Relaxed structures: BC2N

One point defect at a time was put into BC2N: C vacancy (next to 2 B and 2 C); B-on-C antisite (next to 2 C and 2 N). The perfect cell has 32 atoms. Its lattice was held, and the atoms relaxed.

A neutral C vacancy (next to 2 B and 2 C) in BC2N (Pmm2), 32-atom cell, relaxed in PBE (VASP):
{"group": "Fmm2", "cell": {"a": 10.152, "b": 10.266, "c": 7.289}, "sites": [["B", "8c", 0, 0.1224, 0.938], ["B", "8c", 0, 0.1253, 0.4343], ["B", "16e", 0.2488, 0.1241, 0.4391], ["C", "4a", 0, 0, 0.5673], ["C", "8b", 0.25, 0.25, 0.068], ["C", "8c", 0, 0.2447, 0.0688], ["C", "8d", 0.122, 0, 0.6844], ["C", "8d", 0.1361, 0, 0.1803], ["C", "8d", 0.2442, 0, 0.5692], ["C", "16e", 0.1252, 0.2472, 0.1845], ["N", "16e", 0.1237, 0.122, 0.8132], ["N", "16e", 0.1257, 0.1244, 0.3071]]}

A neutral B-on-C antisite (next to 2 C and 2 N) in BC2N (Pmm2), 32-atom cell, relaxed in PBE (VASP):
{"group": "Fmm2", "cell": {"a": 10.152, "b": 10.266, "c": 7.289}, "sites": [["B", "4a", 0, 0, 0.3108], ["B", "16e", 0.1241, 0.1263, 0.5607], ["B", "16e", 0.1261, 0.1242, 0.0613], ["C", "4a", 0, 0, 0.8095], ["C", "8b", 0.25, 0.25, 0.3095], ["C", "8c", 0, 0.2499, 0.3118], ["C", "8d", 0.1236, 0, 0.6932], ["C", "8d", 0.1296, 0, 0.191], ["C", "8d", 0.2487, 0, 0.8064], ["C", "16e", 0.1254, 0.2497, 0.1947], ["N", "8c", 0, 0.1237, 0.9358], ["N", "8c", 0, 0.1301, 0.4378], ["N", "16e", 0.2499, 0.1258, 0.4345]]}
